Tetragonal Ag2PbSnSe4 from first principles

The starting structure is that of CuGaSe2 (I-42d), with Ga replaced by equal parts of Pb and Sn and Cu replaced by Ag in one ordered arrangement.

VASP relaxed the cell in PBE, with PBE PAW potentials (Se, Ag, Sn_d, Pb_d), a 450 eV cutoff, Gaussian smearing of 0.02 eV. That geometry also served for the hybrid HSE06@PBE (GPAW). A copy was also relaxed with the machine-learned potential PET-OMat-S.

Computing times, on virtual CPUs of a shared server
Method | k-points | One run
PBE (VASP) | 6×6×6 | not given
HSE06@PBE (GPAW) | 3×3×3 | 3.3 min on 4 CPUs
PET-OMat-S | n/a | under 1 s on 1 CPU
One run is the wall time to compute the 8-atom cell from scratch, at fixed geometry with those k-points, plus any analysis of its bands, orbitals and charges, which differs between methods.

The HSE06@PBE k-mesh misses a band edge, which was reached by a step of 0.43 eV along the PBE bands. Spin-orbit coupling is left out of the properties listed below, though the crystal holds Pb. In PBE, the valence edge lies off the points of symmetry and was only roughly located, which at times puts the hole mass 10% or more off.

Property | Method and value
Band gap (eV) | PBE gives 0.50, HSE06@PBE gives 1.11
Formation energy (eV/atom) | PBE gives −0.279, PET-OMat-S gives −0.284
Volume per atom (Å³) | PBE gives 31.41, PET-OMat-S gives 31.39
Harmonic-mean electron mass (m_e) | PBE gives 0.414
Harmonic-mean hole mass (m_e) | PBE gives 0.73
Highest TO phonon at Γ (cm⁻¹) | PET-OMat-S gives 200

In PBE the gap is indirect; the valence edge is mainly Se p; the conduction edge is mainly Se p and Sn s.

At 0 K, local-orbital PBE+D3(BJ) in the program CP2K finds a vibration that is very soft or unstable.

The crystal is tetragonal, I-4 (No. 82), with a = 6.249 Å, c = 12.872 Å. Its sites are Se 8g (0.279, 0.263, 0.3637); Ag 2c (0, 1/2, 1/4), 2a (0, 0, 0); Sn 2d (1/2, 0, 1/4); Pb 2b (0, 0, 1/2). Ag has 4 Se at 2.68 to 2.71 Å; Sn has 4 Se at 2.60 Å; Pb has 4 Se at 2.97 Å.